Relaxed structures: CuGaPCl

Biaxial strain was applied to CuGaPCl in the (001) plane. Positive strain is tensile. Indices refer to the conventional cell of the ordered crystal (I212121). On the tetragonal axes of the simpler crystal in which Cu and Ga aren't told apart, (001) is of the type {001}. The atoms and the rest of the lattice relaxed, so that the only stress is the imposed one.

CuGaPCl (I212121), -0.5% biaxial strain in the (001) plane, relaxed in PBE (VASP):
{"group": "I2_12_12_1", "cell": {"a": 5.621, "b": 5.76, "c": 10.763}, "sites": [["Cl", "4b", 0.25, 0.4706, 0], ["Cu", "4c", 0, 0.25, 0.3468], ["Ga", "4c", 0, 0.25, 0.843], ["P", "4a", 0.2347, 0, 0.25]]}

CuGaPCl (I212121), -1% biaxial strain in the (001) plane, relaxed in PBE (VASP):
{"group": "I2_12_12_1", "cell": {"a": 5.593, "b": 5.731, "c": 10.795}, "sites": [["Cl", "4b", 0.25, 0.473, 0], ["Cu", "4c", 0, 0.25, 0.3496], ["Ga", "4c", 0, 0.25, 0.8421], ["P", "4a", 0.2324, 0, 0.25]]}

CuGaPCl (I212121), -1.5% biaxial strain in the (001) plane, relaxed in PBE (VASP):
{"group": "I2_12_12_1", "cell": {"a": 5.564, "b": 5.702, "c": 10.833}, "sites": [["Cl", "4b", 0.25, 0.4751, 0], ["Cu", "4c", 0, 0.25, 0.3523], ["Ga", "4c", 0, 0.25, 0.8411], ["P", "4a", 0.2301, 0, 0.25]]}

CuGaPCl (I212121), -1.5% biaxial strain in the (001) plane, other dimensions held, relaxed in PBE (VASP):
{"group": "I2_12_12_1", "cell": {"a": 5.564, "b": 5.702, "c": 10.735}, "sites": [["Cl", "4b", 0.25, 0.4762, 0], ["Cu", "4c", 0, 0.25, 0.3536], ["Ga", "4c", 0, 0.25, 0.8407], ["P", "4a", 0.2293, 0, 0.25]]}
